Relaxed structures: In3Al2N2P3

Films of In3Al2N2P3 with (010) faces were cut to different thicknesses. Each has the bulk's composition, and bare surfaces. Indices refer to the conventional cell of the ordered crystal (Imm2). The in-plane lattice was held at the bulk's, and all atoms relaxed.

In3Al2N2P3 (Imm2), relaxed in PBEsol:
{"group": "Imm2", "cell": {"a": 3.758, "b": 3.845, "c": 26.074}, "sites": [["Al", "2b", 0, 0.5, 0.3945], ["Al", "2b", 0, 0.5, 0.6219], ["In", "2b", 0, 0.5, 0.0089], ["In", "2b", 0, 0.5, 0.1939], ["In", "2b", 0, 0.5, 0.7801], ["N", "2a", 0, 0, 0.1522], ["N", "2a", 0, 0, 0.7368], ["P", "2a", 0, 0, 0.3429], ["P", "2a", 0, 0, 0.5709], ["P", "2a", 0, 0, 0.9478]]}

In3Al2N2P3 (Imm2), relaxed in r2SCAN:
{"group": "Imm2", "cell": {"a": 3.763, "b": 3.852, "c": 26.202}, "sites": [["Al", "2b", 0, 0.5, 0.3945], ["Al", "2b", 0, 0.5, 0.6215], ["In", "2b", 0, 0.5, 0.0087], ["In", "2b", 0, 0.5, 0.1941], ["In", "2b", 0, 0.5, 0.7804], ["N", "2a", 0, 0, 0.1523], ["N", "2a", 0, 0, 0.737], ["P", "2a", 0, 0, 0.3431], ["P", "2a", 0, 0, 0.5709], ["P", "2a", 0, 0, 0.9475]]}

In3Al2N2P3 (Imm2), relaxed in r2SCAN+rVV10:
{"group": "Imm2", "cell": {"a": 3.756, "b": 3.846, "c": 26.091}, "sites": [["Al", "2b", 0, 0.5, 0.3944], ["Al", "2b", 0, 0.5, 0.6218], ["In", "2b", 0, 0.5, 0.0088], ["In", "2b", 0, 0.5, 0.1941], ["In", "2b", 0, 0.5, 0.7801], ["N", "2a", 0, 0, 0.1524], ["N", "2a", 0, 0, 0.7369], ["P", "2a", 0, 0, 0.3429], ["P", "2a", 0, 0, 0.5711], ["P", "2a", 0, 0, 0.9475]]}

The (010) surface of In3Al2N2P3 (Imm2), 3.8 Å film, relaxed in HSE06:
20
Lattice="3.757 0 0 0 26.1733 0 0 0 14.9224" pbc="T T F"
P 0 14.795 3.85
P 0 8.544 4.414
In 1.878 13.616 4.891
Al 0 16.417 5.479
In 1.878 7.54 5.613
Al 0 10.535 5.554
N 1.878 16.865 5.936
P 1.878 11.603 6.332
N 1.878 6.003 6.966
In 1.878 18.404 7.346
In 0 5.318 7.576
N 0 19.09 7.956
P 0 24.69 8.59
N 0 3.778 8.987
In 0 20.627 9.309
Al 1.878 3.331 9.443
Al 1.878 23.622 9.368
In 0 0.529 10.031
P 1.878 21.63 10.508
P 1.878 1.709 11.073

The (010) surface of In3Al2N2P3 (Imm2), 3.8 Å film, relaxed in PBEsol:
20
Lattice="3.7575 0 0 0 26.0746 0 0 0 14.9224" pbc="T T F"
P 0 14.645 3.999
P 0 8.653 4.482
In 1.879 13.526 5.122
In 1.879 7.603 5.644
Al 0 16.273 5.63
Al 0 10.552 5.785
N 1.879 16.712 6.076
P 1.879 11.577 6.647
N 1.879 5.997 6.92
In 1.879 18.314 7.43
In 0 5.277 7.492
N 0 19.034 8.002
P 0 24.615 8.276
N 0 3.675 8.846
Al 1.879 23.59 9.138
Al 1.879 3.236 9.292
In 0 20.64 9.278
In 0 0.488 9.801
P 1.879 21.691 10.44
P 1.879 1.608 10.923

The (010) surface of In3Al2N2P3 (Imm2), 3.8 Å film, relaxed in r2SCAN:
20
Lattice="3.7634 0 0 0 26.2026 0 0 0 14.9224" pbc="T T F"
P 0 14.811 3.853
P 0 8.568 4.42
In 1.882 13.637 4.903
Al 0 16.422 5.491
In 1.882 7.561 5.615
Al 0 10.557 5.565
N 1.882 16.861 5.944
P 1.882 11.62 6.339
N 1.882 6.009 6.962
In 1.882 18.416 7.354
In 0 5.315 7.568
N 0 19.11 7.961
P 0 24.721 8.583
N 0 3.76 8.978
In 0 20.662 9.307
Al 1.882 3.321 9.432
Al 1.882 23.659 9.358
In 0 0.535 10.019
P 1.882 21.67 10.503
P 1.882 1.709 11.07

The (010) surface of In3Al2N2P3 (Imm2), 3.8 Å film, relaxed in r2SCAN+rVV10:
20
Lattice="3.7562 0 0 0 26.0911 0 0 0 14.9224" pbc="T T F"
P 0 14.731 3.854
P 0 8.545 4.422
In 1.878 13.571 4.924
Al 0 16.341 5.494
In 1.878 7.542 5.623
Al 0 10.518 5.591
N 1.878 16.777 5.948
P 1.878 11.573 6.383
N 1.878 5.995 6.973
In 1.878 18.34 7.349
In 0 5.295 7.574
N 0 19.041 7.949
P 0 24.619 8.54
N 0 3.732 8.975
In 0 20.588 9.299
Al 1.878 23.563 9.331
Al 1.878 3.295 9.429
In 0 0.525 9.999
P 1.878 21.59 10.501
P 1.878 1.686 11.068

The (010) surface of In3Al2N2P3 (Imm2), 5.8 Å film, relaxed in HSE06:
30
Lattice="3.757 0 0 0 26.1733 0 0 0 16.8448" pbc="T T F"
P 0 14.946 6.211
P 0 24.89 6.158
P 0 9.069 6.257
N 0 3.812 6.606
Al 1.878 3.296 6.709
In 1.878 13.495 6.731
N 0 19.103 6.668
In 1.878 7.628 6.84
In 1.878 18.184 6.766
Al 1.878 23.74 6.789
In 0 0.007 8.422
P 1.878 1.661 8.422
In 0 5.018 8.422
N 1.878 6.152 8.422
Al 0 10.151 8.422
P 1.878 11.588 8.422
Al 0 15.978 8.422
N 1.878 16.74 8.422
In 0 20.382 8.422
P 1.878 22.051 8.422
In 1.878 7.628 10.004
Al 1.878 3.296 10.136
In 1.878 13.495 10.114
In 1.878 18.184 10.079
Al 1.878 23.74 10.056
N 0 3.812 10.239
N 0 19.103 10.177
P 0 9.069 10.587
P 0 14.946 10.634
P 0 24.89 10.687

The (010) surface of In3Al2N2P3 (Imm2), 5.8 Å film, relaxed in PBEsol:
30
Lattice="3.7575 0 0 0 26.0746 0 0 0 16.8448" pbc="T T F"
P 0 24.821 6.148
P 0 9.04 6.245
P 0 14.904 6.202
N 0 3.78 6.599
N 0 19.055 6.63
Al 1.879 3.286 6.703
In 1.879 13.452 6.749
In 1.879 7.596 6.845
In 1.879 18.111 6.766
Al 1.879 23.668 6.803
P 1.879 1.652 8.422
In 0 4.98 8.422
N 1.879 6.106 8.422
Al 0 10.089 8.422
P 1.879 11.532 8.422
Al 0 15.901 8.422
N 1.879 16.66 8.422
In 0 20.296 8.422
P 1.879 21.961 8.422
In 0 26.069 8.422
In 1.879 7.596 10
Al 1.879 23.668 10.042
Al 1.879 3.286 10.141
In 1.879 13.452 10.096
In 1.879 18.111 10.079
N 0 3.78 10.246
N 0 19.055 10.215
P 0 9.04 10.6
P 0 14.904 10.643
P 0 24.821 10.697

The (010) surface of In3Al2N2P3 (Imm2), 5.8 Å film, relaxed in r2SCAN:
30
Lattice="3.7634 0 0 0 26.2026 0 0 0 16.8448" pbc="T T F"
P 0 14.964 6.213
P 0 24.916 6.157
P 0 9.08 6.256
N 0 3.803 6.603
N 0 19.146 6.65
Al 1.882 3.295 6.701
In 1.882 13.507 6.73
In 1.882 7.632 6.833
In 1.882 18.21 6.757
Al 1.882 23.768 6.783
In 0 0.006 8.422
P 1.882 1.664 8.422
In 0 5.022 8.422
N 1.882 6.151 8.422
Al 0 10.159 8.422
P 1.882 11.593 8.422
Al 0 15.994 8.422
N 1.882 16.759 8.422
In 0 20.413 8.422
P 1.882 22.083 8.422
In 1.882 7.632 10.012
Al 1.882 3.295 10.144
In 1.882 13.507 10.115
In 1.882 18.21 10.088
Al 1.882 23.768 10.061
N 0 3.803 10.242
N 0 19.146 10.195
P 0 9.08 10.589
P 0 14.964 10.631
P 0 24.916 10.688

The (010) surface of In3Al2N2P3 (Imm2), 5.8 Å film, relaxed in r2SCAN+rVV10:
30
Lattice="3.7562 0 0 0 26.0911 0 0 0 16.8448" pbc="T T F"
P 0 14.909 6.21
P 0 24.824 6.155
P 0 9.039 6.255
N 0 3.793 6.592
N 0 19.061 6.649
Al 1.878 3.286 6.69
In 1.878 13.45 6.731
In 1.878 7.589 6.833
In 1.878 18.124 6.754
Al 1.878 23.673 6.783
In 0 0.011 8.422
P 1.878 1.669 8.422
In 0 4.989 8.422
N 1.878 6.113 8.422
Al 0 10.108 8.422
P 1.878 11.542 8.422
Al 0 15.926 8.422
N 1.878 16.682 8.422
In 0 20.32 8.422
P 1.878 21.99 8.422
In 1.878 7.589 10.011
In 1.878 13.45 10.113
In 1.878 18.124 10.09
Al 1.878 23.673 10.062
Al 1.878 3.286 10.155
N 0 19.061 10.196
N 0 3.793 10.253
P 0 9.039 10.589
P 0 14.909 10.635
P 0 24.824 10.69

The (010) surface of In3Al2N2P3 (Imm2), 7.7 Å film, relaxed in HSE06:
40
Lattice="3.757 0 0 0 26.1733 0 0 0 18.7671" pbc="T T F"
P 0 24.605 5.85
P 0 9.215 6.311
Al 1.878 3.447 6.506
N 0 3.941 6.456
P 0 15.12 6.508
Al 1.878 23.586 6.69
N 0 18.904 6.823
In 1.878 17.99 6.972
In 1.878 7.848 7.086
In 1.878 13.682 7.134
In 0 0.023 7.848
P 1.878 1.639 8.016
In 0 5.1 8.292
In 0 20.375 8.329
N 1.878 6.228 8.444
Al 0 10.348 8.374
P 1.878 22.031 8.423
P 1.878 11.734 8.675
Al 0 16.033 8.726
N 1.878 16.795 8.788
Al 1.878 2.947 10.041
N 0 3.708 9.979
P 0 24.821 10.092
P 0 8.945 10.344
N 0 19.315 10.323
In 1.878 7.289 10.438
Al 1.878 23.434 10.393
In 1.878 18.186 10.475
P 0 14.726 10.751
In 1.878 13.11 10.919
In 0 0.596 11.633
In 0 20.935 11.681
In 0 4.904 11.795
N 1.878 5.817 11.944
Al 0 10.5 12.077
P 1.878 2.034 12.259
Al 0 16.534 12.261
N 1.878 17.028 12.312
P 1.878 22.301 12.457
P 1.878 11.518 12.917

The (010) surface of In3Al2N2P3 (Imm2), 7.7 Å film, relaxed in PBEsol:
40
Lattice="3.7575 0 0 0 26.0746 0 0 0 18.7671" pbc="T T F"
P 0 24.512 5.834
P 0 9.194 6.286
N 0 3.908 6.447
Al 1.879 3.434 6.496
P 0 15.1 6.515
Al 1.879 23.504 6.707
N 0 18.841 6.794
In 1.879 17.9 6.985
In 1.879 7.836 7.094
In 1.879 13.66 7.166
In 0 0.005 7.841
P 1.879 1.618 7.999
In 0 5.082 8.276
In 0 20.291 8.329
N 1.879 6.202 8.44
Al 0 10.307 8.361
P 1.879 21.944 8.439
P 1.879 11.692 8.684
Al 0 15.967 8.753
N 1.879 16.711 8.815
Al 1.879 2.93 10.014
N 0 3.674 9.952
P 0 24.73 10.083
P 0 8.906 10.328
N 0 19.24 10.327
In 1.879 7.254 10.438
Al 1.879 23.344 10.406
In 1.879 18.119 10.491
P 0 14.656 10.768
In 1.879 13.042 10.926
In 0 0.622 11.601
In 0 20.873 11.673
In 0 4.863 11.782
N 1.879 5.803 11.973
Al 0 10.467 12.061
P 1.879 2.062 12.252
Al 0 16.471 12.271
N 1.879 16.945 12.32
P 1.879 22.232 12.481
P 1.879 11.474 12.933

The (010) surface of In3Al2N2P3 (Imm2), 7.7 Å film, relaxed in r2SCAN:
40
Lattice="3.7634 0 0 0 26.2026 0 0 0 18.7671" pbc="T T F"
P 0 24.626 5.847
P 0 9.236 6.307
N 0 3.936 6.445
Al 1.882 3.447 6.491
P 0 15.148 6.518
Al 1.882 23.608 6.678
N 0 18.933 6.812
In 1.882 18.003 6.973
In 1.882 7.86 7.071
In 1.882 13.7 7.131
In 0 0.017 7.846
P 1.882 1.637 8.001
In 0 5.112 8.28
In 0 20.403 8.329
N 1.882 6.239 8.44
Al 0 10.361 8.376
P 1.882 22.061 8.418
P 1.882 11.746 8.669
Al 0 16.047 8.743
N 1.882 16.806 8.802
Al 1.882 2.945 10.024
N 0 3.705 9.965
P 0 24.847 10.098
P 0 8.959 10.349
N 0 19.34 10.327
In 1.882 7.302 10.438
Al 1.882 23.462 10.392
In 1.882 18.214 10.487
P 0 14.738 10.767
In 1.882 13.118 10.921
In 0 0.599 11.636
In 0 20.961 11.697
In 0 4.902 11.794
N 1.882 5.832 11.955
Al 0 10.507 12.089
P 1.882 2.046 12.249
Al 0 16.548 12.276
N 1.882 17.037 12.322
P 1.882 22.337 12.46
P 1.882 11.525 12.92

The (010) surface of In3Al2N2P3 (Imm2), 7.7 Å film, relaxed in r2SCAN+rVV10:
40
Lattice="3.7562 0 0 0 26.0911 0 0 0 18.7671" pbc="T T F"
P 0 24.531 5.847
P 0 9.191 6.307
N 0 3.931 6.449
Al 1.878 3.444 6.493
P 0 15.09 6.505
Al 1.878 23.511 6.68
N 0 18.848 6.798
In 1.878 17.915 6.956
In 1.878 7.818 7.082
In 1.878 13.644 7.129
In 0 0.02 7.852
P 1.878 1.638 8.009
In 0 5.086 8.295
In 0 20.309 8.319
Al 0 10.313 8.374
P 1.878 21.965 8.419
N 1.878 6.206 8.456
P 1.878 11.698 8.671
Al 0 15.979 8.733
N 1.878 16.73 8.791
Al 1.878 2.933 10.034
N 0 3.684 9.976
P 0 24.743 10.096
P 0 8.919 10.348
N 0 19.251 10.312
In 1.878 7.264 10.448
Al 1.878 23.359 10.393
In 1.878 18.131 10.472
P 0 14.683 10.758
In 1.878 13.065 10.915
In 0 0.598 11.638
In 0 20.864 11.685
In 0 4.869 11.811
N 1.878 5.802 11.969
Al 0 10.465 12.087
P 1.878 2.044 12.262
Al 0 16.489 12.274
N 1.878 16.976 12.318
P 1.878 22.237 12.46
P 1.878 11.486 12.92
